Relaxed structures: SiO2

Films of SiO2 with (010) faces were cut to different thicknesses. Each has the bulk's composition, and bare surfaces. The in-plane lattice was held at the bulk's, and all atoms relaxed.

The (010) surface of SiO2 (Pna21), 14.2 Å film, relaxed in PBE (GPAW):
24
Lattice="5.0785 0 0 0 5.1367 0 0 0 26.5978" pbc="T T F"
O 2.896 1.954 6.657
Si 2.517 0.683 7.425
O 1.022 0.063 7.623
O 3.521 4.921 8.351
Si 0.002 4.852 8.859
O 0.292 3.349 9.425
O 0.255 0.777 10.088
Si 5.067 2.296 10.638
O 3.511 2.428 11.134
O 0.973 2.568 11.917
Si 2.527 2.707 12.412
O 2.809 4.222 12.964
O 2.809 1.653 13.634
Si 2.527 0.139 14.185
O 0.973 0 14.68
O 3.511 4.997 15.463
Si 5.067 4.864 15.959
O 0.255 3.346 16.51
O 0.292 0.78 17.173
Si 0.002 2.284 17.739
O 3.521 2.352 18.246
O 1.022 2.632 18.974
Si 2.517 3.251 19.173
O 2.896 4.523 19.941
